Relaxed structures: CsPbI3

In CsPbI3, a fraction x of the Pb atoms was replaced by Sn. Every composition used one cell of 20 atoms with 4 of these sites, and the atoms and the lattice relaxed.

CsPbI3 (Pnma), relaxed in PBE (GPAW):
{"group": "Pnma", "cell": {"a": 10.898, "b": 4.89, "c": 18.195}, "sites": [["Cs", "4c", 0.0744, 0.75, 0.6735], ["I", "4c", 0.0241, 0.25, 0.1086], ["I", "4c", 0.164, 0.25, 0.5026], ["I", "4c", 0.2078, 0.75, 0.2872], ["Pb", "4c", 0.1635, 0.25, 0.9406]]}

CsSnI3 (Pnma), relaxed in PBE (GPAW):
{"group": "Pnma", "cell": {"a": 10.875, "b": 4.819, "c": 18.052}, "sites": [["Cs", "4c", 0.075, 0.75, 0.6719], ["I", "4c", 0.0227, 0.25, 0.1101], ["I", "4c", 0.1667, 0.25, 0.5007], ["I", "4c", 0.2109, 0.75, 0.2901], ["Sn", "4c", 0.1608, 0.25, 0.9402]]}
